Mn5S4Se (Cm)

This crystal was modelled from Cd5S4Se (Cm; itself made from CdS by substitution) by replacing Cd by Mn.

How was it computed?
The geometry is from PBEsol (VASP, 500 eV cutoff) under symmetry constraints. Values from the machine-learned potential MACE-MPA-0 follow a separate relaxation.

Computing times, on virtual CPUs of a shared Intel Xeon server
Method | k-points | One run
PBEsol (VASP) | 8×8×8 | 4.7 min on 16 CPUs
MACE-MPA-0 | n/a | under 1 s on 1 CPU
One run is the wall time to compute the 10-atom cell from scratch, at fixed geometry with those k-points, plus any analysis of its bands, orbitals and charges, which differs between methods.

The formation energy's elemental references include antiferromagnetic fcc Mn and the S8 molecule. The density of states is a broadened average over interpolated bands, and can be 20% or more from the value at the Fermi level itself. The spins were started parallel, and another order may lie lower.

Where are the atoms?
The crystal is monoclinic (Cm). Its primitive cell in extended XYZ format, in Å:
10
Lattice="0 0 -3.9198 -4.5755 -4.6225 1.9599 -7.1892 4.6258 -1.9599" pbc="T T T"
S -6.495 2.319 -1.96
S -1.336 0.462 -1.96
S -7.807 -1.425 -1.96
S -4.614 -0.429 0
Se -9.816 1.396 -3.92
Mn -0.09 -0.06 0
Mn -6.522 -1.855 0
Mn -8.372 0.873 -1.96
Mn -3.331 -0.829 -1.96
Mn -5.212 1.875 -3.92

What does the calculation predict?
Property | Method and value
Formation energy (eV/atom) | PBEsol gives −0.321, MACE-MPA-0 gives −0.497
Spin moment per atom (μB) | PBEsol gives 2.36
Volume per atom (Å³) | PBEsol gives 21.32, MACE-MPA-0 gives 23.53
Bulk modulus (GPa) | MACE-MPA-0 gives 31
Density of states at E_F (states/eV per atom) | PBEsol gives 0.62

It has no band gap in PBEsol, and the states at the Fermi level are mainly Mn d.

What is known of its stability?
At 0 K, MACE-MPA-0 finds no imaginary vibration in a supercell of 20 atoms.